Relaxed structures: InSb

Biaxial strain was applied to InSb in the (111) plane. Positive strain is tensile. The atoms and the rest of the lattice relaxed, so that the only stress is the imposed one.

InSb (F-43m), relaxed in vdW-DF3-opt1 (Quantum ESPRESSO):
{"group": "F-43m", "cell": {"a": 6.535}, "sites": [["In", "4a", 0, 0, 0], ["Sb", "4c", 0.25, 0.25, 0.25]]}

InSb (F-43m), +1.5% biaxial strain in the (111) plane, relaxed in r2SCAN (our DFT code):
{"group": "R3m", "cell": {"a": 4.705, "c": 11.257}, "sites": [["In", "3a", 0, 0, 0.9987], ["Sb", "3a", 0, 0, 0.2513]]}

InSb (F-43m), +1.5% biaxial strain in the (111) plane, relaxed in PBEsol (our DFT code):
{"group": "R3m", "cell": {"a": 4.679, "c": 11.185}, "sites": [["In", "3a", 0, 0, 0.9986], ["Sb", "3a", 0, 0, 0.2514]]}

InSb (F-43m), +1.5% biaxial strain in the (111) plane, relaxed in LDA (VASP):
{"group": "R3m", "cell": {"a": 4.638, "c": 11.081}, "sites": [["In", "3a", 0, 0, 0.9986], ["Sb", "3a", 0, 0, 0.2514]]}

InSb (F-43m), +1.5% biaxial strain in the (111) plane, relaxed in vdW-DF3-opt1 (Quantum ESPRESSO):
{"group": "R3m", "cell": {"a": 4.691, "c": 11.211}, "sites": [["In", "3a", 0, 0, 0.9986], ["Sb", "3a", 0, 0, 0.2514]]}

InSb (F-43m), +1.5% biaxial strain in the (111) plane, relaxed in TPSS (VASP):
{"group": "R3m", "cell": {"a": 4.734, "c": 11.326}, "sites": [["In", "3a", 0, 0, 0.0013], ["Sb", "3a", 0, 0, 0.7487]]}

InSb (F-43m), +3% biaxial strain in the (111) plane, relaxed in r2SCAN (our DFT code):
{"group": "R3m", "cell": {"a": 4.775, "c": 11.167}, "sites": [["In", "3a", 0, 0, 0.9976], ["Sb", "3a", 0, 0, 0.2524]]}

InSb (F-43m), +3% biaxial strain in the (111) plane, relaxed in PBEsol (our DFT code):
{"group": "R3m", "cell": {"a": 4.748, "c": 11.089}, "sites": [["In", "3a", 0, 0, 0.9974], ["Sb", "3a", 0, 0, 0.2526]]}

InSb (F-43m), +3% biaxial strain in the (111) plane, relaxed in LDA (VASP):
{"group": "R3m", "cell": {"a": 4.706, "c": 10.977}, "sites": [["In", "3a", 0, 0, 0.9972], ["Sb", "3a", 0, 0, 0.2528]]}

InSb (F-43m), +3% biaxial strain in the (111) plane, relaxed in vdW-DF3-opt1 (Quantum ESPRESSO):
{"group": "R3m", "cell": {"a": 4.76, "c": 11.103}, "sites": [["In", "3a", 0, 0, 0.9972], ["Sb", "3a", 0, 0, 0.2528]]}

InSb (F-43m), +3% biaxial strain in the (111) plane, relaxed in TPSS (VASP):
{"group": "R3m", "cell": {"a": 4.804, "c": 11.237}, "sites": [["In", "3a", 0, 0, 0.9976], ["Sb", "3a", 0, 0, 0.2524]]}

InSb (F-43m), +4.5% biaxial strain in the (111) plane, relaxed in r2SCAN (our DFT code):
{"group": "R3m", "cell": {"a": 4.844, "c": 11.082}, "sites": [["In", "3a", 0, 0, 0.9965], ["Sb", "3a", 0, 0, 0.2535]]}

InSb (F-43m), +4.5% biaxial strain in the (111) plane, relaxed in PBEsol (our DFT code):
{"group": "R3m", "cell": {"a": 4.817, "c": 10.963}, "sites": [["In", "3a", 0, 0, 0.9957], ["Sb", "3a", 0, 0, 0.2543]]}

InSb (F-43m), +4.5% biaxial strain in the (111) plane, relaxed in LDA (VASP):
{"group": "R3m", "cell": {"a": 4.775, "c": 10.857}, "sites": [["In", "3a", 0, 0, 0.0044], ["Sb", "3a", 0, 0, 0.7456]]}

InSb (F-43m), +4.5% biaxial strain in the (111) plane, relaxed in vdW-DF3-opt1 (Quantum ESPRESSO):
{"group": "R3m", "cell": {"a": 4.829, "c": 10.985}, "sites": [["In", "3a", 0, 0, 0.0044], ["Sb", "3a", 0, 0, 0.7456]]}

InSb (F-43m), +4.5% biaxial strain in the (111) plane, relaxed in TPSS (VASP):
{"group": "R3m", "cell": {"a": 4.874, "c": 11.137}, "sites": [["In", "3a", 0, 0, 0.9963], ["Sb", "3a", 0, 0, 0.2537]]}

InSb (F-43m), +4.5% biaxial strain in the (111) plane, other dimensions held, relaxed in r2SCAN (our DFT code):
{"group": "R3m", "cell": {"a": 4.844, "c": 11.355}, "sites": [["In", "3a", 0, 0, 0.998], ["Sb", "3a", 0, 0, 0.252]]}

InSb (F-43m), +4.5% biaxial strain in the (111) plane, other dimensions held, relaxed in PBEsol (our DFT code):
{"group": "R3m", "cell": {"a": 4.817, "c": 11.292}, "sites": [["In", "3a", 0, 0, 0.9979], ["Sb", "3a", 0, 0, 0.2521]]}

InSb (F-43m), +4.5% biaxial strain in the (111) plane, other dimensions held, relaxed in LDA (VASP):
{"group": "R3m", "cell": {"a": 4.775, "c": 11.192}, "sites": [["In", "3a", 0, 0, 0.0022], ["Sb", "3a", 0, 0, 0.7478]]}

InSb (F-43m), +4.5% biaxial strain in the (111) plane, other dimensions held, relaxed in vdW-DF3-opt1 (Quantum ESPRESSO):
{"group": "R3m", "cell": {"a": 4.829, "c": 11.32}, "sites": [["In", "3a", 0, 0, 0.0022], ["Sb", "3a", 0, 0, 0.7478]]}

InSb (F-43m), +4.5% biaxial strain in the (111) plane, other dimensions held, relaxed in TPSS (VASP):
{"group": "R3m", "cell": {"a": 4.874, "c": 11.426}, "sites": [["In", "3a", 0, 0, 0.998], ["Sb", "3a", 0, 0, 0.252]]}
